Relaxed structures: Pb5OS4

In Pb5OS4, every Pb atom was replaced by Ca or Sn. Each began in the structure of Pb5OS4, and the atoms and the lattice relaxed within its symmetry.

Ca5OS4 (I4/mmm), held on the lattice of Pb5OS4, relaxed in PBEsol (VASP):
{"group": "I4/mmm", "cell": {"a": 4.1, "c": 28.602}, "sites": [["Ca", "2a", 0, 0, 0], ["Ca", "4e", 0, 0, 0.1992], ["Ca", "4e", 0, 0, 0.415], ["O", "2b", 0, 0, 0.5], ["S", "4e", 0, 0, 0.0939], ["S", "4e", 0, 0, 0.3029]]}
